Relaxed structures: BaSr2CaS4

Biaxial strain was applied to BaSr2CaS4 in the (001) plane. Positive strain is tensile. Indices refer to the conventional cell of the ordered crystal (Cmmm). The atoms and the rest of the lattice relaxed, so that the only stress is the imposed one.

BaSr2CaS4 (Cmmm), relaxed in MS0 (VASP):
{"group": "Cmmm", "cell": {"a": 8.597, "b": 12.144, "c": 4.287}, "sites": [["Ba", "2a", 0, 0, 0], ["Ca", "2b", 0, 0.5, 0], ["S", "4h", 0.2327, 0.5, 0.5], ["S", "4i", 0, 0.2586, 0], ["Sr", "4f", 0.25, 0.25, 0.5]]}

BaSr2CaS4 (Cmmm), relaxed in PBEsol+D3 (SIESTA):
{"group": "Cmmm", "cell": {"a": 8.436, "b": 11.913, "c": 4.206}, "sites": [["Ba", "2a", 0, 0, 0], ["Ca", "2b", 0, 0.5, 0], ["S", "4h", 0.2309, 0.5, 0.5], ["S", "4i", 0, 0.2596, 0], ["Sr", "4f", 0.25, 0.25, 0.5]]}

BaSr2CaS4 (Cmmm), -1% biaxial strain in the (001) plane, relaxed in HSE06 (VASP):
{"group": "Cmmm", "cell": {"a": 8.478, "b": 11.977, "c": 4.302}, "sites": [["Ba", "2a", 0, 0, 0], ["Ca", "2b", 0, 0.5, 0], ["S", "4h", 0.2329, 0.5, 0.5], ["S", "4i", 0, 0.2591, 0], ["Sr", "4f", 0.25, 0.25, 0.5]]}

BaSr2CaS4 (Cmmm), -1% biaxial strain in the (001) plane, relaxed in PBEsol (GPAW):
{"group": "Cmmm", "cell": {"a": 8.394, "b": 11.859, "c": 4.261}, "sites": [["Ba", "2a", 0, 0, 0], ["Ca", "2b", 0, 0.5, 0], ["S", "4h", 0.2316, 0.5, 0.5], ["S", "4i", 0, 0.2598, 0], ["Sr", "4f", 0.25, 0.25, 0.5]]}

BaSr2CaS4 (Cmmm), -1% biaxial strain in the (001) plane, relaxed in r2SCAN (VASP):
{"group": "Cmmm", "cell": {"a": 8.494, "b": 11.995, "c": 4.306}, "sites": [["Ba", "2a", 0, 0, 0], ["Ca", "2b", 0, 0.5, 0], ["S", "4h", 0.2322, 0.5, 0.5], ["S", "4i", 0, 0.2595, 0], ["Sr", "4f", 0.25, 0.25, 0.5]]}

BaSr2CaS4 (Cmmm), -1% biaxial strain in the (001) plane, relaxed in MS0 (VASP):
{"group": "Cmmm", "cell": {"a": 8.511, "b": 12.023, "c": 4.317}, "sites": [["Ba", "2a", 0, 0, 0], ["Ca", "2b", 0, 0.5, 0], ["S", "4h", 0.2328, 0.5, 0.5], ["S", "4i", 0, 0.2591, 0], ["Sr", "4f", 0.25, 0.25, 0.5]]}

BaSr2CaS4 (Cmmm), -1% biaxial strain in the (001) plane, relaxed in PBEsol+D3 (SIESTA):
{"group": "Cmmm", "cell": {"a": 8.351, "b": 11.795, "c": 4.237}, "sites": [["Ba", "2a", 0, 0, 0], ["Ca", "2b", 0, 0.5, 0], ["S", "4h", 0.2311, 0.5, 0.5], ["S", "4i", 0, 0.26, 0], ["Sr", "4f", 0.25, 0.25, 0.5]]}

BaSr2CaS4 (Cmmm), -2% biaxial strain in the (001) plane, relaxed in HSE06 (VASP):
{"group": "Cmmm", "cell": {"a": 8.392, "b": 11.856, "c": 4.332}, "sites": [["Ba", "2a", 0, 0, 0], ["Ca", "2b", 0, 0.5, 0], ["S", "4h", 0.2331, 0.5, 0.5], ["S", "4i", 0, 0.2596, 0], ["Sr", "4f", 0.25, 0.25, 0.5]]}

BaSr2CaS4 (Cmmm), -2% biaxial strain in the (001) plane, relaxed in PBEsol (GPAW):
{"group": "Cmmm", "cell": {"a": 8.31, "b": 11.739, "c": 4.292}, "sites": [["Ba", "2a", 0, 0, 0], ["Ca", "2b", 0, 0.5, 0], ["S", "4h", 0.2317, 0.5, 0.5], ["S", "4i", 0, 0.2603, 0], ["Sr", "4f", 0.25, 0.25, 0.5]]}

BaSr2CaS4 (Cmmm), -2% biaxial strain in the (001) plane, relaxed in r2SCAN (VASP):
{"group": "Cmmm", "cell": {"a": 8.408, "b": 11.874, "c": 4.337}, "sites": [["Ba", "2a", 0, 0, 0], ["Ca", "2b", 0, 0.5, 0], ["S", "4h", 0.2323, 0.5, 0.5], ["S", "4i", 0, 0.2599, 0], ["Sr", "4f", 0.25, 0.25, 0.5]]}

BaSr2CaS4 (Cmmm), -2% biaxial strain in the (001) plane, relaxed in MS0 (VASP):
{"group": "Cmmm", "cell": {"a": 8.425, "b": 11.901, "c": 4.348}, "sites": [["Ba", "2a", 0, 0, 0], ["Ca", "2b", 0, 0.5, 0], ["S", "4h", 0.233, 0.5, 0.5], ["S", "4i", 0, 0.2596, 0], ["Sr", "4f", 0.25, 0.25, 0.5]]}

BaSr2CaS4 (Cmmm), -2% biaxial strain in the (001) plane, relaxed in PBEsol+D3 (SIESTA):
{"group": "Cmmm", "cell": {"a": 8.267, "b": 11.675, "c": 4.268}, "sites": [["Ba", "2a", 0, 0, 0], ["Ca", "2b", 0, 0.5, 0], ["S", "4h", 0.2312, 0.5, 0.5], ["S", "4i", 0, 0.2604, 0], ["Sr", "4f", 0.25, 0.25, 0.5]]}

BaSr2CaS4 (Cmmm), -3% biaxial strain in the (001) plane, relaxed in HSE06 (VASP):
{"group": "Cmmm", "cell": {"a": 8.306, "b": 11.735, "c": 4.365}, "sites": [["Ba", "2a", 0, 0, 0], ["Ca", "2b", 0, 0.5, 0], ["S", "4h", 0.2332, 0.5, 0.5], ["S", "4i", 0, 0.26, 0], ["Sr", "4f", 0.25, 0.25, 0.5]]}

BaSr2CaS4 (Cmmm), -3% biaxial strain in the (001) plane, relaxed in PBEsol (GPAW):
{"group": "Cmmm", "cell": {"a": 8.225, "b": 11.619, "c": 4.325}, "sites": [["Ba", "2a", 0, 0, 0], ["Ca", "2b", 0, 0.5, 0], ["S", "4h", 0.2319, 0.5, 0.5], ["S", "4i", 0, 0.2607, 0], ["Sr", "4f", 0.25, 0.25, 0.5]]}

BaSr2CaS4 (Cmmm), -3% biaxial strain in the (001) plane, relaxed in r2SCAN (VASP):
{"group": "Cmmm", "cell": {"a": 8.322, "b": 11.753, "c": 4.369}, "sites": [["Ba", "2a", 0, 0, 0], ["Ca", "2b", 0, 0.5, 0], ["S", "4h", 0.2325, 0.5, 0.5], ["S", "4i", 0, 0.2603, 0], ["Sr", "4f", 0.25, 0.25, 0.5]]}

BaSr2CaS4 (Cmmm), -3% biaxial strain in the (001) plane, relaxed in MS0 (VASP):
{"group": "Cmmm", "cell": {"a": 8.339, "b": 11.78, "c": 4.38}, "sites": [["Ba", "2a", 0, 0, 0], ["Ca", "2b", 0, 0.5, 0], ["S", "4h", 0.2331, 0.5, 0.5], ["S", "4i", 0, 0.2599, 0], ["Sr", "4f", 0.25, 0.25, 0.5]]}

BaSr2CaS4 (Cmmm), -3% biaxial strain in the (001) plane, relaxed in PBEsol+D3 (SIESTA):
{"group": "Cmmm", "cell": {"a": 8.183, "b": 11.556, "c": 4.301}, "sites": [["Ba", "2a", 0, 0, 0], ["Ca", "2b", 0, 0.5, 0], ["S", "4h", 0.2314, 0.5, 0.5], ["S", "4i", 0, 0.2608, 0], ["Sr", "4f", 0.25, 0.25, 0.5]]}

BaSr2CaS4 (Cmmm), -3% biaxial strain in the (001) plane, other dimensions held, relaxed in HSE06 (VASP):
{"group": "Cmmm", "cell": {"a": 8.306, "b": 11.735, "c": 4.272}, "sites": [["Ba", "2a", 0, 0, 0], ["Ca", "2b", 0, 0.5, 0], ["S", "4h", 0.2323, 0.5, 0.5], ["S", "4i", 0, 0.2597, 0], ["Sr", "4f", 0.25, 0.25, 0.5]]}

BaSr2CaS4 (Cmmm), -3% biaxial strain in the (001) plane, other dimensions held, relaxed in PBEsol (GPAW):
{"group": "Cmmm", "cell": {"a": 8.225, "b": 11.619, "c": 4.23}, "sites": [["Ba", "2a", 0, 0, 0], ["Ca", "2b", 0, 0.5, 0], ["S", "4h", 0.231, 0.5, 0.5], ["S", "4i", 0, 0.2604, 0], ["Sr", "4f", 0.25, 0.25, 0.5]]}

BaSr2CaS4 (Cmmm), -3% biaxial strain in the (001) plane, other dimensions held, relaxed in r2SCAN (VASP):
{"group": "Cmmm", "cell": {"a": 8.322, "b": 11.753, "c": 4.277}, "sites": [["Ba", "2a", 0, 0, 0], ["Ca", "2b", 0, 0.5, 0], ["S", "4h", 0.2316, 0.5, 0.5], ["S", "4i", 0, 0.26, 0], ["Sr", "4f", 0.25, 0.25, 0.5]]}

BaSr2CaS4 (Cmmm), -3% biaxial strain in the (001) plane, other dimensions held, relaxed in MS0 (VASP):
{"group": "Cmmm", "cell": {"a": 8.339, "b": 11.78, "c": 4.287}, "sites": [["Ba", "2a", 0, 0, 0], ["Ca", "2b", 0, 0.5, 0], ["S", "4h", 0.2324, 0.5, 0.5], ["S", "4i", 0, 0.2596, 0], ["Sr", "4f", 0.25, 0.25, 0.5]]}

BaSr2CaS4 (Cmmm), -3% biaxial strain in the (001) plane, other dimensions held, relaxed in PBEsol+D3 (SIESTA):
{"group": "Cmmm", "cell": {"a": 8.183, "b": 11.556, "c": 4.206}, "sites": [["Ba", "2a", 0, 0, 0], ["Ca", "2b", 0, 0.5, 0], ["S", "4h", 0.2306, 0.5, 0.5], ["S", "4i", 0, 0.2605, 0], ["Sr", "4f", 0.25, 0.25, 0.5]]}
